Relaxed structures: Co5Al7

Shear strain was applied to Co5Al7 between [100] and [010]. The strain is the decrease of the right angle between them, in hundredths of a radian. Indices refer to the conventional cell of the ordered crystal (Amm2). Only the atoms relaxed in the strained cells.

Co5Al7 (Amm2), +1.5% shear strain between [100] and [010], spin-polarized, relaxed in PBEsol:
{"group": "C2", "cell": {"a": 5.332, "b": 15.681, "c": 3.585, "beta": 90.86}, "sites": [["Al", "2a", 0, 0.3456, 0], ["Al", "2a", 0, 0.6569, 0], ["Al", "2a", 0, 0.8519, 0], ["Al", "4c", 0.2392, 0.0634, 0.4995], ["Al", "4c", 0.2407, 0.2468, 0.4998], ["Co", "2a", 0, 0.0017, 0], ["Co", "2a", 0, 0.1686, 0], ["Co", "2a", 0, 0.5027, 0], ["Co", "4c", 0.2456, 0.4067, 0.5]]}

Co5Al7 (Amm2), +3% shear strain between [100] and [010], spin-polarized, relaxed in PBEsol:
{"group": "C2", "cell": {"a": 5.332, "b": 15.681, "c": 3.585, "beta": 91.72}, "sites": [["Al", "2a", 0, 0.3456, 0], ["Al", "2a", 0, 0.6569, 0], ["Al", "2a", 0, 0.8517, 0], ["Al", "4c", 0.2392, 0.0635, 0.499], ["Al", "4c", 0.2407, 0.2468, 0.4997], ["Co", "2a", 0, 0.0015, 0], ["Co", "2a", 0, 0.1685, 0], ["Co", "2a", 0, 0.5027, 0], ["Co", "4c", 0.2455, 0.4068, 0.5001]]}

Co5Al7 (Amm2), +4.5% shear strain between [100] and [010], spin-polarized, relaxed in PBEsol:
{"group": "C2", "cell": {"a": 5.333, "b": 15.681, "c": 3.585, "beta": 92.58}, "sites": [["Al", "2a", 0, 0.3456, 0], ["Al", "2a", 0, 0.6569, 0], ["Al", "2a", 0, 0.8515, 0], ["Al", "4c", 0.2391, 0.0636, 0.4985], ["Al", "4c", 0.2407, 0.2469, 0.4995], ["Co", "2a", 0, 0.0013, 0], ["Co", "2a", 0, 0.1684, 0], ["Co", "2a", 0, 0.5027, 0], ["Co", "4c", 0.2455, 0.4069, 0.5001]]}
